Relaxed structures: GaAlO3

In GaAlO3, every Ga atom was replaced by Y or La. Each began in the structure of GaAlO3, and the atoms and the lattice relaxed within its symmetry.

LaAlO3 (R-3), relaxed in PBEsol (Quantum ESPRESSO):
{"group": "R-3", "cell": {"a": 5.291, "c": 15.193}, "sites": [["Al", "6c", 0, 0, 0.3405], ["La", "6c", 0, 0, 0.1237], ["O", "18f", 0.0099, 0.4093, 0.9277]]}
